Computed properties of Ba2Ag2PAs (P-6m2)

The starting structure is that of BaAgP (P6_3/mmc), with half of the P replaced by As in one ordered arrangement.

Our DFT code relaxed the cell in PBEsol, with our DFT code's soft PAW datasets, plane waves to 420 eV, Gaussian smearing of 0.1 eV. That geometry also served for the hybrid HSE06 (our DFT code). A copy was also relaxed with the machine-learned potential SevenNet-0.

Computing times, on virtual CPUs of a shared Intel Xeon (Granite Rapids) server
Method | k-points | One run
PBEsol (our DFT code) | 10×10×5 | 39 s on 1 CPU
MS2 (VASP) | 10×10×5 | not given
HSE06 (our DFT code) | 6×6×3 | 2.7 min on 2 CPUs
SevenNet-0 | n/a | under 1 s on 1 CPU
One run is the wall time to compute the 6-atom cell from scratch, at fixed geometry with those k-points, plus any analysis of its bands, orbitals and charges, which differs between methods.

The formation energy's elemental references include orthorhombic P.

The crystal is hexagonal (P-6m2). Its primitive cell in POSCAR format:
Ba2Ag2PAs
1.0
4.4988 0 0
-2.2494 3.8961 0
0 0 8.8578
P As Ag Ba
1 1 2 2
Direct
0.6667 0.3333 0.5
0.3333 0.6667 0
0.3333 0.6667 0.5
0.6667 0.3333 0
0 0 0.2536
0 0 0.7464

Band gap (eV): PBEsol gives 0.06, HSE06 gives 0.65
Formation energy (eV/atom): PBEsol gives −0.793, SevenNet-0 gives −0.802
Volume per atom (Å³): PBEsol gives 25.88, SevenNet-0 gives 27.81
Bulk modulus (GPa): PBEsol gives 56, SevenNet-0 gives 46
Shear modulus (GPa): PBEsol gives 34, SevenNet-0 gives 21
Highest TO phonon at Γ (cm⁻¹): PBEsol gives 207, SevenNet-0 gives 166

At 0 K, PBEsol finds no imaginary vibration at the zone centre.